Crystal record: Pb4GeSi7 (P3m1)

Pb4GeSi7 was built from Sn4GeSi7 (P3m1; itself made from Si by substitution) by replacing Sn by Pb.

How was it computed?
VASP relaxed the cell in r2SCAN, with PBE PAW potentials (Si, Ge_d, Pb_d), a 520 eV cutoff, Gaussian smearing of 0.1 eV. A copy was also relaxed with PBEsol (VASP) and the machine-learned potential PET-OMat-S.

Computing times, on virtual CPUs of a shared AMD EPYC server
Method | k-points | One run
r2SCAN (VASP) | 8×8×2 | not given
r2SCAN (GPAW) | 8×8×2 | 15 min on 8 CPUs
PBEsol (VASP) | 8×8×2 | not given
LAK (VASP) | 8×8×2 | not given
HSE06 (VASP) | 5×5×1 | not given
PET-OMat-S | n/a | under 1 s on 1 CPU
One run is the wall time to compute the 12-atom cell from scratch, at fixed geometry with those k-points, plus any analysis of its bands, orbitals and charges, which differs between methods.

The cell's proportions changed by 37% as it relaxed. A machine-learned potential finds that this structure, once disturbed, distorts and gains at least 85 meV per atom. The density of states is a broadened average over interpolated bands, and can be 20% or more from the value at the Fermi level itself.

Where are the atoms?
Trigonal, P3m1 (No. 156), with a = 3.761 Å, c = 26.166 Å
Si 1b (1/3, 2/3, 0.3142), 1a (0, 0, 0.2829), 1c (2/3, 1/3, 0.4353), 1b (1/3, 2/3, 0.4045), 1a (0, 0, 0.6045), 1c (2/3, 1/3, 0.9470), 1b (1/3, 2/3, 0.9161)
Ge 1b (1/3, 2/3, 0.8246)
Pb 1a (0, 0, 0.1771), 1c (2/3, 1/3, 0.0531), 1c (2/3, 1/3, 0.5380), 1a (0, 0, 0.7526)

What does the calculation predict?
Method | Formation energy (eV/atom) | Volume per atom (Å³) | Bulk modulus (GPa) | Density of states within 0.4 eV of E_F (states/eV per atom)
r2SCAN | 0.337 | 26.71 | n/a | 0.33
PBEsol | 0.329 | 25.49 | n/a | 0.41
PET-OMat-S | 0.309 | 26.53 | 45 | n/a

It has no band gap in r2SCAN, and the states at the Fermi level are mainly Pb p and Si p.

What is known of its stability?
At 0 K, PET-OMat-S finds it unstable, with imaginary vibration in a supercell of 48 atoms (down to 38i cm⁻¹). In r2SCAN it is unstable against its elements.